Relaxed structures: Bi2Sn2O7

Biaxial strain was applied to Bi2Sn2O7 in the (110) plane. Positive strain is tensile. The atoms and the rest of the lattice relaxed, so that the only stress is the imposed one.

Bi2Sn2O7 (Fd-3m), -2% biaxial strain in the (110) plane, relaxed in HSE06 (VASP):
{"group": "Imma", "cell": {"a": 7.349, "b": 7.638, "c": 10.393}, "sites": [["Bi", "4b", 0, 0, 0.5], ["Bi", "4c", 0.25, 0.25, 0.25], ["O", "4e", 0, 0.25, 0.0808], ["O", "4e", 0, 0.25, 0.3786], ["O", "4e", 0, 0.25, 0.6674], ["O", "16j", 0.2071, 0.044, 0.8742], ["Sn", "4a", 0, 0, 0], ["Sn", "4d", 0.25, 0.25, 0.75]]}

Bi2Sn2O7 (Fd-3m), -2% biaxial strain in the (110) plane, relaxed in PBEsol (VASP):
{"group": "Imma", "cell": {"a": 7.365, "b": 7.656, "c": 10.416}, "sites": [["Bi", "4b", 0, 0, 0.5], ["Bi", "4c", 0.25, 0.25, 0.25], ["O", "4e", 0, 0.25, 0.0813], ["O", "4e", 0, 0.25, 0.3789], ["O", "4e", 0, 0.25, 0.6656], ["O", "16j", 0.2083, 0.0425, 0.8739], ["Sn", "4a", 0, 0, 0], ["Sn", "4d", 0.25, 0.25, 0.75]]}

Bi2Sn2O7 (Fd-3m), -2% biaxial strain in the (110) plane, relaxed in r2SCAN (VASP):
{"group": "Imma", "cell": {"a": 7.372, "b": 7.661, "c": 10.426}, "sites": [["Bi", "4b", 0, 0, 0.5], ["Bi", "4c", 0.25, 0.25, 0.25], ["O", "4e", 0, 0.25, 0.0803], ["O", "4e", 0, 0.25, 0.3788], ["O", "4e", 0, 0.25, 0.6672], ["O", "16j", 0.207, 0.044, 0.874], ["Sn", "4a", 0, 0, 0], ["Sn", "4d", 0.25, 0.25, 0.75]]}

Bi2Sn2O7 (Fd-3m), -1% biaxial strain in the (110) plane, relaxed in HSE06 (VASP):
{"group": "Imma", "cell": {"a": 7.424, "b": 7.567, "c": 10.499}, "sites": [["Bi", "4b", 0, 0, 0.5], ["Bi", "4c", 0.25, 0.25, 0.25], ["O", "4e", 0, 0.25, 0.081], ["O", "4e", 0, 0.25, 0.3768], ["O", "4e", 0, 0.25, 0.6682], ["O", "16j", 0.2067, 0.0439, 0.8746], ["Sn", "4a", 0, 0, 0], ["Sn", "4d", 0.25, 0.25, 0.75]]}

Bi2Sn2O7 (Fd-3m), -1% biaxial strain in the (110) plane, relaxed in PBEsol (VASP):
{"group": "Imma", "cell": {"a": 7.44, "b": 7.584, "c": 10.522}, "sites": [["Bi", "4b", 0, 0, 0.5], ["Bi", "4c", 0.25, 0.25, 0.25], ["O", "4e", 0, 0.25, 0.082], ["O", "4e", 0, 0.25, 0.3769], ["O", "4e", 0, 0.25, 0.6667], ["O", "16j", 0.2079, 0.0425, 0.8745], ["Sn", "4a", 0, 0, 0], ["Sn", "4d", 0.25, 0.25, 0.75]]}

Bi2Sn2O7 (Fd-3m), -1% biaxial strain in the (110) plane, relaxed in r2SCAN (VASP):
{"group": "Imma", "cell": {"a": 7.447, "b": 7.59, "c": 10.532}, "sites": [["Bi", "4b", 0, 0, 0.5], ["Bi", "4c", 0.25, 0.25, 0.25], ["O", "4e", 0, 0.25, 0.0808], ["O", "4e", 0, 0.25, 0.3768], ["O", "4e", 0, 0.25, 0.6682], ["O", "16j", 0.2065, 0.044, 0.8746], ["Sn", "4a", 0, 0, 0], ["Sn", "4d", 0.25, 0.25, 0.75]]}

Bi2Sn2O7 (Fd-3m), +1% biaxial strain in the (110) plane, relaxed in HSE06 (VASP):
{"group": "Imma", "cell": {"a": 7.436, "b": 7.574, "c": 10.711}, "sites": [["Bi", "4b", 0, 0, 0.5], ["Bi", "4c", 0.25, 0.25, 0.25], ["O", "4e", 0, 0.25, 0.0807], ["O", "4e", 0, 0.25, 0.3766], ["O", "4e", 0, 0.25, 0.669], ["O", "16j", 0.2063, 0.0444, 0.8748], ["Sn", "4a", 0, 0, 0], ["Sn", "4d", 0.25, 0.25, 0.75]]}

Bi2Sn2O7 (Fd-3m), +1% biaxial strain in the (110) plane, relaxed in PBEsol (VASP):
{"group": "Imma", "cell": {"a": 7.451, "b": 7.591, "c": 10.735}, "sites": [["Bi", "4b", 0, 0, 0.5], ["Bi", "4c", 0.25, 0.25, 0.25], ["O", "4e", 0, 0.25, 0.0818], ["O", "4e", 0, 0.25, 0.3767], ["O", "4e", 0, 0.25, 0.6673], ["O", "16j", 0.2075, 0.043, 0.8746], ["Sn", "4a", 0, 0, 0], ["Sn", "4d", 0.25, 0.25, 0.75]]}

Bi2Sn2O7 (Fd-3m), +1% biaxial strain in the (110) plane, relaxed in r2SCAN (VASP):
{"group": "Imma", "cell": {"a": 7.459, "b": 7.598, "c": 10.745}, "sites": [["Bi", "4b", 0, 0, 0.5], ["Bi", "4c", 0.25, 0.25, 0.25], ["O", "4e", 0, 0.25, 0.0805], ["O", "4e", 0, 0.25, 0.3767], ["O", "4e", 0, 0.25, 0.6689], ["O", "16j", 0.2061, 0.0445, 0.8747], ["Sn", "4a", 0, 0, 0], ["Sn", "4d", 0.25, 0.25, 0.75]]}

Bi2Sn2O7 (Fd-3m), +2% biaxial strain in the (110) plane, relaxed in HSE06 (VASP):
{"group": "Imma", "cell": {"a": 7.376, "b": 7.649, "c": 10.817}, "sites": [["Bi", "4b", 0, 0, 0.5], ["Bi", "4c", 0.25, 0.25, 0.25], ["O", "4e", 0, 0.25, 0.0805], ["O", "4e", 0, 0.25, 0.3781], ["O", "4e", 0, 0.25, 0.6693], ["O", "16j", 0.2065, 0.045, 0.8747], ["Sn", "4a", 0, 0, 0], ["Sn", "4d", 0.25, 0.25, 0.75]]}

Bi2Sn2O7 (Fd-3m), +2% biaxial strain in the (110) plane, relaxed in PBEsol (VASP):
{"group": "Imma", "cell": {"a": 7.39, "b": 7.666, "c": 10.841}, "sites": [["Bi", "4b", 0, 0, 0.5], ["Bi", "4c", 0.25, 0.25, 0.25], ["O", "4e", 0, 0.25, 0.0814], ["O", "4e", 0, 0.25, 0.3783], ["O", "4e", 0, 0.25, 0.6672], ["O", "16j", 0.2076, 0.0435, 0.8743], ["Sn", "4a", 0, 0, 0], ["Sn", "4d", 0.25, 0.25, 0.75]]}

Bi2Sn2O7 (Fd-3m), +2% biaxial strain in the (110) plane, relaxed in r2SCAN (VASP):
{"group": "Imma", "cell": {"a": 7.399, "b": 7.673, "c": 10.851}, "sites": [["Bi", "4b", 0, 0, 0.5], ["Bi", "4c", 0.25, 0.25, 0.25], ["O", "4e", 0, 0.25, 0.0801], ["O", "4e", 0, 0.25, 0.3782], ["O", "4e", 0, 0.25, 0.669], ["O", "16j", 0.2063, 0.045, 0.8745], ["Sn", "4a", 0, 0, 0], ["Sn", "4d", 0.25, 0.25, 0.75]]}

Bi2Sn2O7 (Fd-3m), +2% biaxial strain in the (110) plane, other dimensions held, relaxed in HSE06 (VASP):
{"group": "Imma", "cell": {"a": 7.499, "b": 7.649, "c": 10.817}, "sites": [["Bi", "4b", 0, 0, 0.5], ["Bi", "4c", 0.25, 0.25, 0.25], ["O", "4e", 0, 0.25, 0.0804], ["O", "4e", 0, 0.25, 0.3766], ["O", "4e", 0, 0.25, 0.67], ["O", "16j", 0.206, 0.0451, 0.8749], ["Sn", "4a", 0, 0, 0], ["Sn", "4d", 0.25, 0.25, 0.75]]}

Bi2Sn2O7 (Fd-3m), +2% biaxial strain in the (110) plane, other dimensions held, relaxed in PBEsol (VASP):
{"group": "Imma", "cell": {"a": 7.516, "b": 7.666, "c": 10.841}, "sites": [["Bi", "4b", 0, 0, 0.5], ["Bi", "4c", 0.25, 0.25, 0.25], ["O", "4e", 0, 0.25, 0.0815], ["O", "4e", 0, 0.25, 0.3768], ["O", "4e", 0, 0.25, 0.6682], ["O", "16j", 0.2072, 0.0437, 0.8748], ["Sn", "4a", 0, 0, 0], ["Sn", "4d", 0.25, 0.25, 0.75]]}

Bi2Sn2O7 (Fd-3m), +2% biaxial strain in the (110) plane, other dimensions held, relaxed in r2SCAN (VASP):
{"group": "Imma", "cell": {"a": 7.523, "b": 7.673, "c": 10.851}, "sites": [["Bi", "4b", 0, 0, 0.5], ["Bi", "4c", 0.25, 0.25, 0.25], ["O", "4e", 0, 0.25, 0.0801], ["O", "4e", 0, 0.25, 0.3767], ["O", "4e", 0, 0.25, 0.6699], ["O", "16j", 0.2058, 0.0452, 0.8749], ["Sn", "4a", 0, 0, 0], ["Sn", "4d", 0.25, 0.25, 0.75]]}
